Relaxed structures: InGaAs2

In InGaAs2, every In atom was replaced by Al or Sb. Each began in the structure of InGaAs2, and the atoms and the lattice relaxed within its symmetry.

SbGaAs2 (P-4m2), unstable to distortion according to a learned potential, relaxed in PBE:
{"group": "P-4m2", "cell": {"a": 4.193, "c": 6.588}, "sites": [["As", "2g", 0, 0.5, 0.2127], ["Ga", "1b", 0.5, 0.5, 0], ["Sb", "1d", 0, 0, 0.5]]}
